Relaxed structures: Cu2CdGeS3Se

In Cu2CdGeS3Se, one Cd atom in 4 was replaced by Na, Ag or Bi. All runs used one cell of 32 atoms, in which the atoms and the lattice relaxed.

Cu2CdGeS3Se (Cm), relaxed in r2SCAN+D3(BJ)-ATM+SOC:
{"group": "Cm", "cell": {"a": 7.841, "b": 7.831, "c": 6.552, "beta": 126.2}, "sites": [["Cd", "2a", 0.4917, 0, 0.4786], ["Cu", "4b", 0.0018, 0.2352, 0.0013], ["Ge", "2a", 0.4852, 0.5, 0.4843], ["S", "2a", 0.3922, 0.5, 0.7499], ["S", "4b", 0.3577, 0.2741, 0.2194], ["Se", "2a", 0.3589, 0, 0.7641]]}

Na substituting for Cd in Cu2CdGeS3Se (Cm), 1 in 4, relaxed in r2SCAN:
32
Lattice="-7.9045 0 -0.0053 3.8849 7.9525 -5.2416 3.8849 -7.9525 -5.2416" pbc="T T T"
S 5.774 -1.784 -9.28
S 5.774 1.784 -9.28
Na 2.028 0 -8.251
Ge 5.796 0 -7.836
S 0.072 -3.971 -6.541
Se 3.658 -3.971 -6.478
Se -0.161 0 -6.548
S 4.017 0 -6.514
S 0.072 3.971 -6.541
Se 3.658 3.971 -6.478
Cu -0.07 -2.046 -5.278
Cu -0.07 2.046 -5.278
Cu 3.845 -6.058 -5.224
Cu -0.051 -5.831 -5.212
Cu -4.018 -1.867 -5.244
Cu -4.018 1.867 -5.244
Cu -0.051 5.831 -5.212
Cu 3.845 6.058 -5.224
S -2.078 -5.622 -4.184
S -2.078 5.622 -4.184
S -2.044 -2.119 -4.083
S 1.897 -1.797 -4.064
S 1.897 1.797 -4.064
S -2.044 2.119 -4.083
Cd 1.967 -3.981 -2.698
Ge -2.072 -3.95 -2.748
Cd -1.991 0 -2.69
Ge 1.884 0 -2.681
Ge -2.072 3.95 -2.748
Cd 1.967 3.981 -2.698
S 0.121 0 -1.256
Se -4.166 0 -1.186

Na substituting for Cd in Cu2CdGeS3Se (Cm), 1 in 4, relaxed in PBEsol:
32
Lattice="-7.8325 0 -0.0058 3.8492 7.8815 -5.2233 3.8492 -7.8815 -5.2233" pbc="T T T"
S 5.717 -1.785 -9.258
S 5.717 1.785 -9.258
Na 2.026 0 -8.248
Ge 5.744 0 -7.798
S 0.055 -3.933 -6.5
Se -0.132 0 -6.51
S 3.962 0 -6.467
S 0.055 3.933 -6.5
Se 3.639 -3.935 -6.434
Se 3.639 3.935 -6.434
Cu -0.067 -2.031 -5.255
Cu -0.067 2.031 -5.255
Cu 3.798 -6.009 -5.208
Cu -0.05 -5.78 -5.196
Cu -3.979 -1.855 -5.218
Cu -3.979 1.855 -5.218
Cu -0.05 5.78 -5.196
Cu 3.798 6.009 -5.208
S -2.066 -5.569 -4.205
S -2.066 5.569 -4.205
S -2.02 -2.08 -4.086
S 1.881 -1.801 -4.07
S 1.881 1.801 -4.07
S -2.02 2.08 -4.086
Ge -2.053 -3.913 -2.737
Cd 1.95 -3.943 -2.687
Cd -1.975 0 -2.68
Ge 1.864 0 -2.673
Ge -2.053 3.913 -2.737
Cd 1.95 3.943 -2.687
Se -4.113 0 -1.162
S 0.099 0 -1.234

Ag substituting for Cd in Cu2CdGeS3Se (Cm), 1 in 4, relaxed in r2SCAN:
32
Lattice="-7.8711 0 0.0096 3.8785 7.8629 -5.2894 3.8785 -7.8629 -5.2894" pbc="T T T"
Ag 1.939 0 -8.112
Ge 5.76 0 -7.961
S 0.077 -3.931 -6.598
Se -0.194 0 -6.58
S 3.973 0 -6.623
S 0.077 3.931 -6.598
Se 3.678 -3.933 -6.533
Se 3.678 3.933 -6.533
Cu -3.984 -6.004 -5.252
Cu -0.066 -5.774 -5.254
Cu -0.061 -2.038 -5.311
Cu 3.883 -1.832 -5.301
Cu 3.883 1.832 -5.301
Cu -0.061 2.038 -5.311
Cu -0.066 5.774 -5.254
Cu -3.984 6.004 -5.252
S 1.902 -6.093 -4.108
S -2.035 -5.706 -4.117
S -2.03 -2.14 -4.13
S 1.902 -1.778 -4.121
S 1.902 1.778 -4.121
S -2.03 2.14 -4.13
S -2.035 5.706 -4.117
S 1.902 6.093 -4.108
Ge -2.051 -3.942 -2.747
Cd 1.963 -3.938 -2.743
Cd -1.974 0 -2.747
Ge 1.885 0 -2.722
Ge -2.051 3.942 -2.747
Cd 1.963 3.938 -2.743
S 0.127 0 -1.306
Se -4.129 0 -1.232

Ag substituting for Cd in Cu2CdGeS3Se (Cm), 1 in 4, relaxed in PBEsol:
32
Lattice="-7.7919 0 0.0115 3.8407 7.7846 -5.2744 3.8407 -7.7846 -5.2744" pbc="T T T"
Ag 1.92 0 -8.081
Ge 5.702 0 -7.939
S 0.058 -3.892 -6.562
Se -0.164 0 -6.55
S 3.903 0 -6.599
S 0.058 3.892 -6.562
Se 3.659 -3.893 -6.494
Se 3.659 3.893 -6.494
Cu -0.056 -2.021 -5.292
Cu 3.846 -1.811 -5.283
Cu 3.846 1.811 -5.283
Cu -0.056 2.021 -5.292
Cu -3.941 -5.947 -5.236
Cu -0.064 -5.716 -5.24
Cu -0.064 5.716 -5.24
Cu -3.941 5.947 -5.236
S 1.885 -6.016 -4.115
S -2.011 -5.682 -4.111
S -2.005 -2.102 -4.138
S 1.886 -1.777 -4.13
S 1.886 1.777 -4.13
S -2.005 2.102 -4.138
S -2.011 5.682 -4.111
S 1.885 6.016 -4.115
Ge -2.03 -3.905 -2.736
Cd 1.941 -3.898 -2.738
Cd -1.957 0 -2.741
Ge 1.865 0 -2.713
Ge -2.03 3.905 -2.736
Cd 1.941 3.898 -2.738
S 0.105 0 -1.285
Se -4.071 0 -1.207

Bi substituting for Cd in Cu2CdGeS3Se (Cm), 1 in 4, relaxed in r2SCAN:
32
Lattice="-7.9821 0 -0.0226 3.911 8.0367 -5.2194 3.911 -8.0367 -5.2194" pbc="T T T"
Bi 2.143 0 -8.245
Ge 5.864 0 -7.882
Se -0.133 0 -6.562
S 0.036 -4.039 -6.507
Se 3.67 -4.017 -6.459
S 0.036 4.039 -6.507
Se 3.67 4.017 -6.459
S 4.101 0 -6.432
Cu -0.042 -2.085 -5.262
Cu -0.042 2.085 -5.262
Cu 3.855 -6.13 -5.211
Cu -0.102 -5.926 -5.178
Cu -4.086 -1.907 -5.207
Cu -4.086 1.907 -5.207
Cu -0.102 5.926 -5.178
Cu 3.855 6.13 -5.211
S -2.155 -5.583 -4.172
S -2.155 5.583 -4.172
S -2.06 -2.096 -4.113
S -2.06 2.096 -4.113
S 1.876 -6.215 -4.048
S 1.903 -1.82 -4.045
S 1.903 1.82 -4.045
S 1.876 6.215 -4.048
Cd 1.979 -4.015 -2.689
Ge -2.116 -3.885 -2.707
Cd -1.996 0 -2.674
Ge 1.898 0 -2.675
Ge -2.116 3.885 -2.707
Cd 1.979 4.015 -2.689
Se -4.209 0 -1.214
S 0.128 0 -1.246

Bi substituting for Cd in Cu2CdGeS3Se (Cm), 1 in 4, relaxed in PBEsol:
32
Lattice="-7.8865 0 -0.0314 3.8584 7.9584 -5.2095 3.8584 -7.9584 -5.2095" pbc="T T T"
Bi 2.16 0 -8.298
Ge 5.802 0 -7.857
Se -0.074 0 -6.552
S 0.009 -4.001 -6.472
S 0.009 4.001 -6.472
Se 3.631 -3.974 -6.424
S 4.036 0 -6.389
Se 3.631 3.974 -6.424
Cu -0.038 -2.059 -5.264
Cu -0.038 2.059 -5.264
Cu 3.78 -6.074 -5.208
Cu -0.115 -5.87 -5.16
Cu -4.035 -1.891 -5.202
Cu -4.035 1.891 -5.202
Cu -0.115 5.87 -5.16
Cu 3.78 6.074 -5.208
S -2.158 -5.526 -4.205
S -2.158 5.526 -4.205
S -2.029 -2.054 -4.136
S 1.88 -1.825 -4.053
S 1.88 1.825 -4.053
S -2.029 2.054 -4.136
S 1.84 -6.13 -4.044
S 1.84 6.13 -4.044
Cd 1.955 -3.971 -2.673
Ge -2.097 -3.841 -2.705
Cd -1.987 0 -2.679
Ge 1.865 0 -2.67
Ge -2.097 3.841 -2.705
Cd 1.955 3.971 -2.673
Se -4.152 0 -1.188
S 0.09 0 -1.23

Bi substituting for Cd in Cu2CdGeS3Se (Cm), 1 in 4, relaxed in r2SCAN+D3(BJ)-ATM+SOC:
32
Lattice="-7.9305 0 -0.0305 3.8804 8.0194 -5.189 3.8804 -8.0194 -5.189" pbc="T T T"
S 5.733 -1.81 -9.193
S 5.733 1.81 -9.193
Bi 2.152 0 -8.245
Ge 5.821 0 -7.818
S 0.033 -4.023 -6.477
Se -0.171 0 -6.504
S 0.033 4.023 -6.477
Se 3.636 -3.999 -6.422
Se 3.636 3.999 -6.422
S 4.132 0 -6.341
Cu 3.799 -6.112 -5.191
Cu -0.096 -5.905 -5.163
Cu -0.057 -2.08 -5.238
Cu -4.051 -1.914 -5.178
Cu -4.051 1.914 -5.178
Cu -0.057 2.08 -5.238
Cu -0.096 5.905 -5.163
Cu 3.799 6.112 -5.191
S -2.16 -5.537 -4.206
S -2.16 5.537 -4.206
S -2.048 -2.102 -4.065
S -2.048 2.102 -4.065
S 1.884 -1.81 -4.027
S 1.884 1.81 -4.027
Cd 1.967 -3.997 -2.674
Ge -2.101 -3.901 -2.705
Cd -1.986 0 -2.658
Ge 1.879 0 -2.659
Ge -2.101 3.901 -2.705
Cd 1.967 3.997 -2.674
Se -4.187 0 -1.206
S 0.12 0 -1.23
